PCl5 (P21/c)

This crystal was modelled from BiF5 (I4/m) by replacing Bi by Nb, then replacing F by Cl, then relaxing it anew from a structure of space group P21/c, then replacing Nb by P.

Method
The geometry is from PBE+D3(BJ) (our DFT code, 420 eV cutoff) under symmetry constraints. Single-point runs followed with the hybrid HSE06 (VASP).

Computing times, on virtual CPUs of a shared Intel Xeon (Granite Rapids) server
Method | k-points | One run
PBE+D3(BJ) (our DFT code) | 4×2×3 | 4 min on 1 CPU
HSE06 (VASP) | 2×1×2 | not given
One run is the wall time to compute the 24-atom cell from scratch, at fixed geometry with those k-points, plus any analysis of its bands, orbitals and charges, which differs between methods.

An atom moved by 0.9 Å as the cell relaxed, so its bonds may not be those that it was built with. The formation energy's elemental references include orthorhombic P.

Structure
data_PCl5
_symmetry_space_group_name_H-M 'P21/c'
_symmetry_Int_Tables_number 14
_cell_length_a 6.359
_cell_length_b 11.675
_cell_length_c 10.757
_cell_angle_alpha 90
_cell_angle_beta 119.2
_cell_angle_gamma 90
loop_
_atom_site_label
_atom_site_fract_x
_atom_site_fract_y
_atom_site_fract_z
Cl1 0.4232 0.7094 0.0641
Cl2 0.4144 0.1262 0.0802
Cl3 0.0663 0.1537 0.3392
Cl4 0.0684 0.8983 0.1713
Cl5 0.2778 0.3833 0.2188
P1 0.2521 0.3041 0.3812

P has 5 Cl at 2.04 to 2.15 Å.

Properties
Property | PBE+D3(BJ) | HSE06
Band gap (eV) | 2.33 | 3.82
Formation energy (eV/atom) | −0.689 | n/a
Volume per atom (Å³) | 29.05 | n/a
Harmonic-mean electron mass (m_e) | 1.473 | n/a
Mean electronic permittivity | 2.70 | n/a
Highest TO phonon at Γ (cm⁻¹) | 565 | n/a

In PBE+D3(BJ) the gap is indirect; the valence edge is mainly Cl p; the conduction edge is mainly Cl p and P s. In GPAW, PBE+D3(BJ) gives a volume per atom of 27.82 Å³.

Stability
At 0 K, PBE+D3(BJ) finds almost no stiffness against one strain.